Relaxed structures: HfFe2Al

A uniaxial stress strained HfFe2Al along [110]. Positive strain is tensile. The atoms and the rest of the lattice relaxed, so that the only stress is the imposed one.

HfFe2Al (Fm-3m), spin-polarized, relaxed in rVV10 (VASP):
{"group": "Fm-3m", "cell": {"a": 6.046}, "sites": [["Al", "4b", 0, 0, 0.5], ["Fe", "8c", 0.25, 0.25, 0.25], ["Hf", "4a", 0, 0, 0]]}

HfFe2Al (Fm-3m), spin-polarized, relaxed in r2SCAN (our DFT code) (doubtful):
{"group": "Fm-3m", "cell": {"a": 6.146}, "sites": [["Al", "4b", 0, 0, 0.5], ["Fe", "8c", 0.25, 0.25, 0.25], ["Hf", "4a", 0, 0, 0]]}

HfFe2Al (Fm-3m), -2% uniaxial strain along [110], spin-polarized, relaxed in PBEsol (our DFT code):
{"group": "Immm", "cell": {"a": 4.124, "b": 4.228, "c": 5.991}, "sites": [["Al", "2c", 0, 0, 0.5], ["Fe", "4j", 0, 0.5, 0.2489], ["Hf", "2a", 0, 0, 0]]}

HfFe2Al (Fm-3m), -2% uniaxial strain along [110], spin-polarized, relaxed in r2SCAN (our DFT code):
{"group": "Immm", "cell": {"a": 4.145, "b": 4.244, "c": 6.031}, "sites": [["Al", "2c", 0, 0, 0.5], ["Fe", "4j", 0, 0.5, 0.2486], ["Hf", "2a", 0, 0, 0]]}

HfFe2Al (Fm-3m), -1% uniaxial strain along [110], spin-polarized, relaxed in PBEsol (our DFT code):
{"group": "Immm", "cell": {"a": 4.167, "b": 4.218, "c": 5.971}, "sites": [["Al", "2c", 0, 0, 0.5], ["Fe", "4j", 0, 0.5, 0.2494], ["Hf", "2a", 0, 0, 0]]}

HfFe2Al (Fm-3m), -1% uniaxial strain along [110], spin-polarized, relaxed in r2SCAN (our DFT code) (doubtful):
{"group": "Immm", "cell": {"a": 4.187, "b": 4.304, "c": 6.388}, "sites": [["Al", "2c", 0, 0, 0.5], ["Fe", "4j", 0, 0.5, 0.2466], ["Hf", "2a", 0, 0, 0]]}

HfFe2Al (Fm-3m), +1% uniaxial strain along [110], spin-polarized, relaxed in PBEsol (our DFT code):
{"group": "Immm", "cell": {"a": 4.199, "b": 4.251, "c": 5.934}, "sites": [["Al", "2c", 0, 0, 0.5], ["Fe", "4j", 0, 0.5, 0.2494], ["Hf", "2a", 0, 0, 0]]}

HfFe2Al (Fm-3m), +2% uniaxial strain along [110], spin-polarized, relaxed in PBEsol (our DFT code):
{"group": "Immm", "cell": {"a": 4.19, "b": 4.293, "c": 5.918}, "sites": [["Al", "2c", 0, 0, 0.5], ["Fe", "4j", 0, 0.5, 0.2488], ["Hf", "2a", 0, 0, 0]]}

HfFe2Al (Fm-3m), +2% uniaxial strain along [110], spin-polarized, relaxed in rVV10 (VASP):
{"group": "Immm", "cell": {"a": 4.257, "b": 4.361, "c": 6.011}, "sites": [["Al", "2c", 0, 0, 0.5], ["Fe", "4j", 0, 0.5, 0.2485], ["Hf", "2a", 0, 0, 0]]}

HfFe2Al (Fm-3m), +2% uniaxial strain along [110], other dimensions held, spin-polarized, relaxed in PBEsol (our DFT code):
{"group": "Immm", "cell": {"a": 4.209, "b": 4.293, "c": 5.952}, "sites": [["Al", "2c", 0, 0, 0.5], ["Fe", "4j", 0, 0.5, 0.249], ["Hf", "2a", 0, 0, 0]]}

HfFe2Al (Fm-3m), +2% uniaxial strain along [110], other dimensions held, spin-polarized, relaxed in r2SCAN (our DFT code) (doubtful):
{"group": "Immm", "cell": {"a": 4.23, "b": 4.314, "c": 5.982}, "sites": [["Al", "2c", 0, 0, 0.5], ["Fe", "4j", 0, 0.5, 0.2475], ["Hf", "2a", 0, 0, 0]]}
